Relaxed structures: SrAl12

One point defect at a time was put into SrAl12: Al vacancy (site 3 of 3); Sr vacancy. The perfect cell has 52 atoms. Its lattice was held, and the atoms relaxed.

SrAl12 (I4/mmm), relaxed in r2SCAN:
{"group": "I4/mmm", "cell": {"a": 9.334, "c": 5.39}, "sites": [["Al", "8f", 0.25, 0.25, 0.25], ["Al", "8i", 0, 0.3564, 0], ["Al", "8j", 0, 0.2258, 0.5], ["Sr", "2a", 0, 0, 0]]}

SrAl12 (I4/mmm), relaxed in PBEsol:
{"group": "I4/mmm", "cell": {"a": 9.317, "c": 5.421}, "sites": [["Al", "8f", 0.25, 0.25, 0.25], ["Al", "8i", 0, 0.3557, 0], ["Al", "8j", 0, 0.2227, 0.5], ["Sr", "2a", 0, 0, 0]]}

A neutral Al vacancy (site 3 of 3) in SrAl12 (I4/mmm), 52-atom cell, relaxed in r2SCAN:
{"group": "Fmm2", "cell": {"a": 10.78, "b": 18.669, "c": 18.669}, "sites": [["Al", "4a", 0, 0, 0.1095], ["Al", "4a", 0, 0, 0.6128], ["Al", "4a", 0, 0, 0.8887], ["Al", "8b", 0.25, 0.25, 0.1373], ["Al", "8b", 0.25, 0.25, 0.3635], ["Al", "8c", 0, 0.0707, 0.2495], ["Al", "8c", 0, 0.0718, 0.7503], ["Al", "8c", 0, 0.1124, 0.0002], ["Al", "8c", 0, 0.1161, 0.5006], ["Al", "8c", 0, 0.2492, 0.0719], ["Al", "8c", 0, 0.2497, 0.9282], ["Al", "8d", 0.2417, 0, 0.8197], ["Al", "8d", 0.2491, 0, 0.6772], ["Al", "16e", 0.1229, 0.1191, 0.3748], ["Al", "16e", 0.1248, 0.1255, 0.6255], ["Al", "16e", 0.1251, 0.1245, 0.1254], ["Al", "16e", 0.1252, 0.1255, 0.8755], ["Al", "16e", 0.2494, 0.1377, 0.7501], ["Al", "16e", 0.2496, 0.1784, 0.4999], ["Sr", "8c", 0, 0.2484, 0.2507], ["Sr", "8d", 0.2466, 0, 0.4987]]}

A neutral Al vacancy (site 3 of 3) in SrAl12 (I4/mmm), 52-atom cell, relaxed in PBEsol:
{"group": "Fmm2", "cell": {"a": 10.841, "b": 18.635, "c": 18.635}, "sites": [["Al", "4a", 0, 0, 0.1084], ["Al", "4a", 0, 0, 0.6105], ["Al", "4a", 0, 0, 0.8905], ["Al", "8b", 0.25, 0.25, 0.1388], ["Al", "8b", 0.25, 0.25, 0.3621], ["Al", "8c", 0, 0.0709, 0.2497], ["Al", "8c", 0, 0.0722, 0.7504], ["Al", "8c", 0, 0.1117, 0.0002], ["Al", "8c", 0, 0.1124, 0.5005], ["Al", "8c", 0, 0.2494, 0.4277], ["Al", "8c", 0, 0.2498, 0.0721], ["Al", "8d", 0.2438, 0, 0.82], ["Al", "8d", 0.2498, 0, 0.6769], ["Al", "16e", 0.1228, 0.1181, 0.3749], ["Al", "16e", 0.1248, 0.1253, 0.6256], ["Al", "16e", 0.125, 0.1247, 0.1254], ["Al", "16e", 0.1252, 0.1255, 0.8756], ["Al", "16e", 0.2481, 0.1779, 0.4998], ["Al", "16e", 0.2496, 0.1395, 0.7503], ["Sr", "8c", 0, 0.2484, 0.2507], ["Sr", "8d", 0.2482, 0, 0.4988]]}

A neutral Sr vacancy in SrAl12 (I4/mmm), 52-atom cell, relaxed in r2SCAN:
{"group": "I4/mmm", "cell": {"a": 13.201, "c": 10.78}, "sites": [["Al", "8h", 0.1729, 0.1729, 0], ["Al", "8h", 0.1805, 0.1805, 0.5], ["Al", "16k", 0.1785, 0.3215, 0.25], ["Al", "16l", 0.113, 0.3855, 0.5], ["Al", "16m", 0.1099, 0.1099, 0.2439], ["Al", "16n", 0, 0.2477, 0.3744], ["Al", "16n", 0, 0.2518, 0.1249], ["Sr", "2b", 0, 0, 0.5], ["Sr", "4d", 0, 0.5, 0.25]]}

A neutral Sr vacancy in SrAl12 (I4/mmm), 52-atom cell, relaxed in PBEsol:
{"group": "I4/mmm", "cell": {"a": 13.177, "c": 10.841}, "sites": [["Al", "8h", 0.1723, 0.1723, 0], ["Al", "8h", 0.1803, 0.1803, 0.5], ["Al", "16k", 0.1781, 0.3219, 0.25], ["Al", "16l", 0.1109, 0.3869, 0.5], ["Al", "16m", 0.1086, 0.1086, 0.2429], ["Al", "16n", 0, 0.2471, 0.3745], ["Al", "16n", 0, 0.2527, 0.125], ["Sr", "2b", 0, 0, 0.5], ["Sr", "4d", 0, 0.5, 0.25]]}
